Relaxed structures: YWN3

In YWN3, one Y atom in 8 was replaced by Ca, Sr or Hf. All runs used one cell of 40 atoms, in which the atoms and the lattice relaxed.

YWN3 (P21/m), relaxed in r2SCAN+D3(BJ)-ATM:
{"group": "P2_1/m", "cell": {"a": 5.698, "b": 3.617, "c": 7.879, "beta": 107.79}, "sites": [["N", "2e", 0.071, 0.75, 0.6541], ["N", "2e", 0.3619, 0.25, 0.9116], ["N", "2e", 0.4407, 0.25, 0.3365], ["W", "2e", 0.3814, 0.75, 0.8203], ["Y", "2e", 0.2026, 0.75, 0.3995]]}

YWN3 (P21/m), relaxed in HSE06:
{"group": "P2_1/m", "cell": {"a": 5.696, "b": 3.638, "c": 7.919, "beta": 108.74}, "sites": [["N", "2e", 0.0745, 0.75, 0.6541], ["N", "2e", 0.3744, 0.25, 0.9083], ["N", "2e", 0.437, 0.25, 0.336], ["W", "2e", 0.3879, 0.75, 0.8195], ["Y", "2e", 0.2004, 0.75, 0.4001]]}

Ca substituting for Y in YWN3 (P21/m), 1 in 8, relaxed in r2SCAN:
40
Lattice="3.2314 0 7.548 -5.7246 7.2656 0.0025 -5.7246 -7.2656 0.0025" pbc="T T T"
N -8.052 -0.916 0.667
N -2.327 -0.901 0.665
N -8.101 2.725 0.702
N -2.33 2.725 0.703
W -8.383 -2.731 1.376
W -2.649 -2.705 1.365
W -8.374 0.889 1.368
W -2.659 0.914 1.373
N -4.027 -6.425 2.537
N -4.027 -2.657 2.537
N -4.059 0.922 2.547
N -4.059 4.527 2.547
N -7.034 -2.661 2.614
N -1.276 -2.734 2.611
N -1.309 0.844 2.611
N -7 0.917 2.614
Ca -5.56 -4.541 2.909
Y -5.558 -0.906 3.032
Y 0.167 -0.91 3.029
Y -5.557 2.725 3.033
Y -2.674 -2.731 4.524
Y -8.398 0.915 4.526
Y -2.634 0.909 4.533
Y -2.634 4.54 4.533
N -6.936 -0.894 4.946
N -1.211 -0.923 4.944
N -6.93 2.725 4.945
N -4.162 -0.906 5.019
N -4.164 2.725 5.027
N -1.23 2.725 4.952
N -4.162 6.356 5.019
N -4.134 -4.541 5.059
W -5.56 -0.91 6.191
W 0.164 -0.906 6.189
W -5.564 2.725 6.198
W 0.152 2.725 6.164
N -5.894 -2.725 6.86
N -0.157 -2.723 6.864
N -5.882 0.906 6.867
N -0.169 0.908 6.858

Ca substituting for Y in YWN3 (P21/m), 1 in 8, relaxed in PBEsol:
40
Lattice="3.2118 0 7.5279 -5.6894 7.2255 0.0023 -5.6894 -7.2255 0.0023" pbc="T T T"
N -7.991 -0.911 0.66
N -2.301 -0.896 0.658
N -8.043 2.71 0.695
N -2.307 2.71 0.693
W -8.335 -2.716 1.37
W -2.635 -2.69 1.362
W -8.324 0.883 1.364
W -2.645 0.91 1.368
N -4.012 -6.39 2.544
N -4.012 -2.642 2.544
N -1.263 -2.721 2.614
N -6.983 -2.645 2.613
N -1.294 0.839 2.611
N -6.952 0.914 2.616
N -4.041 0.918 2.554
N -4.041 4.501 2.554
Ca -5.523 -4.516 2.925
Y -5.52 -0.899 3.04
Y 0.169 -0.907 3.037
Y -5.518 2.71 3.043
Y -2.661 -2.716 4.495
Y -8.35 0.909 4.497
Y -2.623 0.903 4.503
Y -2.623 4.516 4.503
N -6.898 -0.889 4.923
N -1.209 -0.918 4.921
N -6.893 2.71 4.924
N -1.229 2.71 4.928
N -4.101 -4.516 5.03
N -4.128 -0.901 4.992
N -4.129 2.71 5
N -4.128 6.32 4.992
W 0.153 2.71 6.148
W -5.523 -0.906 6.174
W 0.166 -0.901 6.172
W -5.526 2.71 6.182
N -5.866 -2.709 6.848
N -0.177 0.903 6.845
N -0.167 -2.707 6.852
N -5.857 0.901 6.854

Ca substituting for Y in YWN3 (P21/m), 1 in 8, relaxed in r2SCAN+D3(BJ)-ATM:
40
Lattice="3.2414 0 7.5321 -5.7072 7.2436 -0.0126 -5.7072 -7.2436 -0.0126" pbc="T T T"
N -7.996 -0.913 0.635
N -2.289 -0.898 0.648
N -8.041 2.716 0.67
N -2.295 2.716 0.686
W -8.341 -2.723 1.347
W -8.332 0.886 1.338
W -2.624 -2.697 1.351
W -2.634 0.912 1.359
N -4.003 -6.404 2.519
N -4.003 -2.651 2.519
N -4.034 0.919 2.53
N -4.034 4.514 2.53
N -6.996 -2.655 2.588
N -1.257 -2.725 2.601
N -1.289 0.844 2.601
N -6.964 0.914 2.588
Ca -5.53 -4.527 2.881
Y -5.53 -0.904 3.003
Y 0.178 -0.907 3.016
Y -5.529 2.716 3.005
Y -2.657 -2.723 4.506
Y -8.364 0.912 4.493
Y -2.618 0.906 4.516
Y -2.618 4.527 4.516
N -6.91 -0.891 4.91
N -1.203 -0.92 4.923
N -6.905 2.716 4.91
N -1.221 2.716 4.929
N -4.115 -4.527 5.03
N -4.143 -0.903 4.992
N -4.143 2.716 4.999
N -4.143 6.336 4.992
W 0.154 2.716 6.147
W -5.541 -0.907 6.16
W 0.167 -0.903 6.172
W -5.543 2.716 6.167
N -5.888 -2.716 6.831
N -5.876 0.904 6.838
N -0.181 0.906 6.844
N -0.169 -2.715 6.851

Ca substituting for Y in YWN3 (P21/m), 1 in 8, relaxed in HSE06:
40
Lattice="3.1871 0 7.509 -5.7085 7.2713 0.0291 -5.7085 -7.2713 0.0291" pbc="T T T"
N -8.059 -0.917 0.714
N -2.351 -0.901 0.685
N -8.121 2.727 0.749
N -2.361 2.727 0.72
W -8.386 -2.732 1.411
W -2.666 -2.707 1.375
W -8.374 0.889 1.404
W -2.677 0.915 1.382
N -4.036 -6.436 2.543
N -4.036 -2.653 2.543
N -7.037 -2.663 2.638
N -1.293 -2.738 2.61
N -1.329 0.845 2.609
N -7.002 0.92 2.64
N -4.069 0.922 2.554
N -4.069 4.531 2.554
Ca -5.565 -4.545 2.927
Y -5.566 -0.906 3.047
Y 0.142 -0.912 3.018
Y -5.563 2.727 3.052
Y -2.679 -2.733 4.52
Y -8.387 0.915 4.549
Y -2.639 0.91 4.529
Y -2.639 4.543 4.529
N -1.221 -0.923 4.93
N -1.242 2.727 4.947
N -6.929 -0.895 4.959
N -4.165 -0.908 5.027
N -6.925 2.727 4.962
N -4.167 2.727 5.035
N -4.165 6.361 5.027
N -4.132 -4.545 5.073
W 0.143 2.727 6.146
W -5.555 -0.911 6.194
W 0.153 -0.907 6.165
W -5.559 2.727 6.203
N -0.155 -2.724 6.832
N -0.171 0.907 6.827
N -5.88 -2.725 6.856
N -5.863 0.906 6.861

Sr substituting for Y in YWN3 (P21/m), 1 in 8, relaxed in r2SCAN (doubtful: the cells may differ in a second way, such as a distortion that only some of them made, so their differences needn't come from the stated change):
40
Lattice="2.9123 0 7.4145 -5.7306 7.3391 0.2453 -5.7306 -7.3391 0.2453" pbc="T T T"
N -3.335 -0.945 0.806
N -3.478 -4.587 0.944
N -2.989 2.752 0.868
N -9.065 -0.89 1.052
W -2.983 -2.768 1.52
W -2.959 0.868 1.471
W -8.689 -2.703 1.717
W -8.713 0.934 1.765
N -1.524 -2.809 2.616
N -1.558 0.712 2.599
N -4.292 0.983 2.747
N -4.292 4.521 2.747
N -4.249 -6.609 2.827
N -4.249 -2.565 2.827
N -7.288 -2.547 2.845
Sr -5.726 -4.587 2.885
N -7.254 0.974 2.861
Y 0.009 -0.994 3.034
Y -5.722 -0.841 3.279
Y -5.745 2.752 3.297
Y -2.794 0.927 4.627
Y -2.794 4.578 4.627
Y -2.88 -2.735 4.681
Y -8.61 0.9 4.927
N -4.224 -4.587 5.119
N -1.304 -0.958 5.075
N -4.253 -0.833 5.13
N -4.278 2.752 5.117
N -1.341 2.752 5.13
N -4.253 6.337 5.13
N -7.034 -0.877 5.32
N -7.039 2.752 5.351
W 0.177 2.752 6.137
W 0.147 -0.947 6.177
W -5.584 -0.887 6.423
W -5.573 2.752 6.436
N 0.462 0.884 6.762
N -5.269 -2.719 7.007
N -5.216 0.955 7.109
N -5.216 4.549 7.109

Sr substituting for Y in YWN3 (P21/m), 1 in 8, relaxed in PBEsol (doubtful: the cells may differ in a second way, such as a distortion that only some of them made, so their differences needn't come from the stated change):
40
Lattice="2.8901 0 7.3957 -5.6955 7.2913 0.248 -5.6955 -7.2913 0.248" pbc="T T T"
N -3.333 -0.938 0.801
N -3.464 -4.557 0.931
N -3.025 2.734 0.854
N -9.029 -0.885 1.049
W -2.964 -2.751 1.517
W -2.947 0.862 1.468
W -8.643 -2.685 1.716
W -8.659 0.928 1.765
N -1.51 -2.792 2.628
N -1.541 0.717 2.599
N -4.232 -6.57 2.828
N -7.236 -2.54 2.847
N -4.232 -2.545 2.828
N -4.272 0.975 2.761
N -4.272 4.494 2.761
Sr -5.681 -4.557 2.917
N -7.206 0.969 2.876
Y 0.002 -0.988 3.043
Y -5.694 -0.835 3.291
Y -5.712 2.734 3.315
Y -2.776 0.921 4.6
Y -2.776 4.548 4.6
Y -2.856 -2.716 4.655
Y -8.552 0.893 4.903
N -1.305 -0.946 5.048
N -4.193 -4.557 5.095
N -4.223 -0.831 5.112
N -4.244 2.734 5.109
N -1.338 2.734 5.09
N -4.223 6.299 5.112
N -7.001 -0.877 5.296
N -7.005 2.734 5.335
W 0.17 2.734 6.117
W 0.144 -0.938 6.162
W -5.552 -0.885 6.41
W -5.542 2.734 6.434
N 0.47 0.882 6.754
N -5.225 -2.705 7.002
N -5.171 0.943 7.103
N -5.171 4.526 7.103

Sr substituting for Y in YWN3 (P21/m), 1 in 8, relaxed in r2SCAN+D3(BJ)-ATM (doubtful: the cells may differ in a second way, such as a distortion that only some of them made, so their differences needn't come from the stated change):
40
Lattice="2.8866 0 7.3863 -5.7127 7.3193 0.2572 -5.7127 -7.3193 0.2572" pbc="T T T"
N -3.358 -0.942 0.805
N -3.486 -4.575 0.944
N -3.021 2.745 0.864
N -9.071 -0.888 1.062
W -2.987 -2.761 1.522
W -2.966 0.864 1.469
W -8.678 -2.694 1.726
W -8.7 0.931 1.779
N -1.53 -2.8 2.616
N -1.563 0.712 2.592
N -4.293 0.982 2.75
N -4.293 4.508 2.75
N -4.25 -6.59 2.831
N -4.25 -2.559 2.831
N -7.276 -2.542 2.849
Sr -5.717 -4.575 2.883
N -7.243 0.97 2.873
Y 0 -0.992 3.02
Y -5.713 -0.838 3.278
Y -5.739 2.745 3.299
Y -2.792 0.925 4.621
Y -2.792 4.564 4.621
Y -2.88 -2.726 4.682
Y -8.593 0.896 4.939
N -4.216 -4.575 5.105
N -1.305 -0.951 5.062
N -4.243 -0.827 5.121
N -4.267 2.745 5.112
N -1.342 2.745 5.115
N -4.243 6.316 5.121
N -7.018 -0.879 5.319
N -7.025 2.745 5.356
W 0.174 2.745 6.118
W 0.145 -0.943 6.161
W -5.568 -0.886 6.418
W -5.556 2.745 6.435
N 0.484 0.881 6.744
N -5.229 -2.711 7.001
N -5.187 0.951 7.107
N -5.187 4.538 7.107

Sr substituting for Y in YWN3 (P21/m), 1 in 8, relaxed in HSE06 (doubtful: the cells may differ in a second way, such as a distortion that only some of them made, so their differences needn't come from the stated change):
40
Lattice="2.9337 0 7.4043 -5.7169 7.3431 0.223 -5.7169 -7.3431 0.223" pbc="T T T"
N -3.277 -0.945 0.8
N -3.431 -4.589 0.927
N -2.94 2.754 0.86
N -8.993 -0.891 1.023
W -2.952 -2.769 1.504
W -2.931 0.872 1.46
W -8.648 -2.707 1.683
W -8.669 0.933 1.727
N -1.499 -2.808 2.595
N -1.537 0.713 2.585
N -4.264 0.98 2.724
N -4.264 4.527 2.724
N -4.22 -6.607 2.797
N -4.22 -2.572 2.797
N -7.254 -2.549 2.808
N -7.216 0.973 2.818
Sr -5.697 -4.589 2.865
Y 0.027 -0.99 3.028
Y -5.69 -0.845 3.251
Y -5.711 2.754 3.264
Y -2.856 -2.739 4.649
Y -2.777 0.926 4.604
Y -2.777 4.581 4.604
Y -8.573 0.903 4.872
N -4.198 -4.589 5.102
N -1.289 -0.961 5.058
N -4.231 -0.843 5.106
N -4.257 2.754 5.086
N -1.329 2.754 5.112
N -4.231 6.351 5.106
N -7.006 -0.875 5.281
N -7.01 2.754 5.304
W 0.181 2.754 6.12
W 0.152 -0.946 6.161
W -5.565 -0.889 6.384
W -5.556 2.754 6.391
N 0.429 0.888 6.744
N 0.499 -2.792 6.833
N -5.288 -2.724 6.967
N -5.218 0.957 7.056

Hf substituting for Y in YWN3 (P21/m), 1 in 8, relaxed in r2SCAN:
40
Lattice="3.261 0 7.5288 -5.6579 7.1937 -0.0483 -5.6579 -7.1937 -0.0483" pbc="T T T"
N -7.848 -0.88 0.629
N -7.804 2.698 0.566
N -2.26 2.698 0.586
N -2.19 -0.918 0.678
W -8.212 -2.68 1.249
W -2.588 -2.74 1.328
W -8.246 0.942 1.279
W -2.555 0.882 1.298
N -4.003 -6.149 2.503
N -6.811 -2.89 2.522
N -4.003 -2.843 2.503
N -3.94 0.856 2.478
N -3.94 4.539 2.478
N -1.233 -2.681 2.606
N -6.891 0.883 2.558
N -1.153 1.092 2.57
Y -5.485 -0.946 2.927
Y -5.482 2.698 2.939
Y 0.173 -0.852 2.976
Hf -5.493 -4.496 3.119
Y -8.232 0.894 4.438
Y -2.574 -2.692 4.486
Y -2.604 0.917 4.458
Y -2.604 4.478 4.458
N -6.828 -0.94 4.817
N -6.841 2.698 4.833
N -4.118 -4.496 4.901
N -4.096 -0.892 4.94
N -1.17 -0.858 4.865
N -4.103 2.698 4.934
N -1.148 2.698 4.873
N -4.096 6.287 4.94
W -5.493 -0.888 6.108
W -5.497 2.698 6.113
W 0.165 -0.91 6.156
W 0.203 2.698 6.198
N -5.83 -2.686 6.81
N -5.876 0.901 6.808
N -0.218 -2.699 6.856
N -0.172 0.888 6.858

Hf substituting for Y in YWN3 (P21/m), 1 in 8, relaxed in PBEsol:
40
Lattice="3.2523 0 7.5065 -5.6275 7.1504 -0.0548 -5.6275 -7.1504 -0.0548" pbc="T T T"
N -7.738 2.681 0.542
N -7.791 -0.871 0.603
N -2.23 2.681 0.58
N -2.164 -0.917 0.658
W -8.166 -2.661 1.234
W -2.57 -2.726 1.315
W -8.198 0.938 1.26
W -2.538 0.873 1.289
N -3.983 -6.11 2.501
N -6.769 -2.872 2.511
N -3.983 -2.828 2.501
N -3.925 0.848 2.476
N -6.843 0.872 2.545
N -3.925 4.515 2.476
N -1.215 -2.66 2.6
N -1.142 1.084 2.565
Y -5.445 -0.942 2.931
Y -5.444 2.681 2.936
Y 0.182 -0.845 2.986
Hf -5.444 -4.469 3.115
Y -8.186 0.887 4.397
Y -2.589 0.913 4.423
Y -2.589 4.45 4.423
Y -2.559 -2.675 4.452
N -6.794 -0.936 4.789
N -1.166 -0.851 4.844
N -6.804 2.681 4.796
N -4.078 -4.469 4.873
N -4.064 -0.885 4.905
N -4.071 2.681 4.899
N -1.143 2.681 4.855
N -4.064 6.248 4.905
W -5.457 -0.882 6.086
W 0.17 -0.906 6.14
W -5.464 2.681 6.086
W 0.208 2.681 6.18
N -5.807 -2.671 6.79
N -0.23 -2.685 6.842
N -5.857 0.897 6.787
N -0.179 0.883 6.845

Hf substituting for Y in YWN3 (P21/m), 1 in 8, relaxed in r2SCAN+D3(BJ)-ATM:
40
Lattice="3.2923 0 7.5198 -5.6425 7.164 -0.0785 -5.6425 -7.164 -0.0785" pbc="T T T"
N -7.747 2.687 0.506
N -7.788 -0.877 0.57
N -2.145 -0.914 0.648
N -2.207 2.687 0.553
W -8.162 -2.669 1.194
W -8.196 0.938 1.225
W -2.553 -2.729 1.304
W -2.519 0.878 1.273
N -3.905 0.853 2.449
N -3.905 4.52 2.449
N -3.969 -6.123 2.475
N -6.768 -2.878 2.473
N -3.969 -2.832 2.475
N -6.847 0.878 2.509
N -1.204 -2.669 2.588
N -1.126 1.087 2.551
Y -5.447 -0.943 2.883
Y -5.443 2.687 2.896
Y 0.196 -0.848 2.961
Hf -5.453 -4.478 3.079
Y -8.193 0.889 4.382
Y -2.581 0.914 4.431
Y -2.581 4.459 4.431
Y -2.551 -2.68 4.46
N -6.795 -0.937 4.767
N -1.153 -0.855 4.846
N -6.809 2.687 4.783
N -4.09 -4.478 4.86
N -4.07 -0.889 4.897
N -4.078 2.687 4.892
N -1.13 2.687 4.855
N -4.07 6.262 4.897
W -5.466 -0.886 6.062
W 0.176 -0.905 6.141
W -5.472 2.687 6.068
W 0.216 2.687 6.184
N -5.814 -2.676 6.773
N -0.213 -2.687 6.847
N -5.855 0.896 6.768
N -0.171 0.885 6.851

Hf substituting for Y in YWN3 (P21/m), 1 in 8, relaxed in HSE06:
40
Lattice="3.208 0 7.4878 -5.6432 7.2036 -0.0147 -5.6432 -7.2036 -0.0147" pbc="T T T"
N -7.82 2.701 0.627
N -2.305 2.701 0.616
N -7.872 -0.881 0.686
N -2.228 -0.92 0.701
W -8.224 -2.682 1.298
W -2.612 -2.744 1.339
W -8.255 0.943 1.324
W -2.58 0.881 1.312
N -4.016 -6.16 2.517
N -4.016 -2.845 2.517
N -3.957 0.856 2.49
N -3.957 4.547 2.49
N -6.822 -2.89 2.559
N -1.255 -2.68 2.609
N -6.898 0.879 2.594
N -1.179 1.089 2.573
Y -5.499 -0.947 2.956
Y 0.145 -0.854 2.971
Y -5.502 2.701 2.963
Hf -5.497 -4.502 3.136
Y -2.579 -2.696 4.486
Y -8.223 0.895 4.471
Y -2.616 0.919 4.456
Y -2.616 4.484 4.456
N -6.827 -0.945 4.846
N -4.122 -4.502 4.917
N -1.184 -0.856 4.861
N -6.838 2.701 4.855
N -1.161 2.701 4.866
N -4.102 -0.889 4.957
N -4.107 2.701 4.95
N -4.102 6.291 4.957
W -5.49 -0.887 6.122
W 0.153 -0.914 6.136
W -5.494 2.701 6.125
W 0.184 2.701 6.171
N -5.816 -2.692 6.808
N -0.23 -2.704 6.819
N -5.873 0.903 6.805
N -0.173 0.891 6.823
